Tetragonal Ba2CaPbZr4O12 from first principles

Ba2CaPbZr4O12 was modelled from BaPbHf2O6 (P4/mmm; itself made from PbTiO3 by substitution) by replacing Hf by Zr, then replacing 50% of the Pb by Ca in an ordered pattern.

Method
We optimised the atoms and lattice with plane-wave LDA in GPAW, keeping the symmetry. We then ran the hybrid HSE06 (VASP) on the result. For comparison we relaxed it with the machine-learned potential SevenNet-l3i5.

Computing times, on virtual CPUs of a shared server
Method | k-points | One run
LDA (GPAW) | 4×4×4 | 6.3 min on 8 CPUs
SCAN (VASP) | 4×4×4 | not given
HSE06 (VASP) | 2×2×2 | not given
SevenNet-l3i5 | n/a | 1.7 s on 1 CPU
One run is the wall time to compute the 20-atom cell from scratch, at fixed geometry with those k-points, plus any analysis of its bands, orbitals and charges, which differs between methods.

A machine-learned potential finds that this structure, once disturbed, distorts and gains at least 24 meV per atom. Spin-orbit coupling is left out of the properties listed below, though the crystal holds Pb.

Properties
Band gap (eV): LDA gives 3.35, HSE06 gives 4.98
Formation energy (eV/atom): LDA gives −3.406, SevenNet-l3i5 gives −2.972
Volume per atom (Å³): LDA gives 13.85, SevenNet-l3i5 gives 15.05

In LDA the gap is nearly direct in this ordered cell; the valence edge is mainly O p; the conduction edge is mainly Zr d.

Stability
At 0 K, SevenNet-l3i5 finds it unstable, with imaginary vibration at the zone centre (down to 147i cm⁻¹).

Structure
The crystal is tetragonal (I4/mmm). Its primitive cell in fractional coordinates:
a, b, c = 5.81, 5.81, 9.177 Å; α, β, γ = 108.45°, 108.45°, 90°
O 0.1188 0.625 0.7439
O 0.625 0.1188 0.7439
O 0.1188 0.1188 0.7439
O 0.625 0.625 0.7439
O 0.5 0 0
O 0 0.5 0
O 0.875 0.3812 0.2561
O 0.3812 0.875 0.2561
O 0.875 0.875 0.2561
O 0.3812 0.3812 0.2561
O 0.25 0.75 0.5
O 0.75 0.25 0.5
Ba 0.9993 0.9993 0.9987
Ba 0.5007 0.5007 0.0013
Zr 0.373 0.873 0.7459
Zr 0.873 0.373 0.7459
Zr 0.127 0.627 0.2541
Zr 0.627 0.127 0.2541
Ca 0.75 0.75 0.5
Pb 0.25 0.25 0.5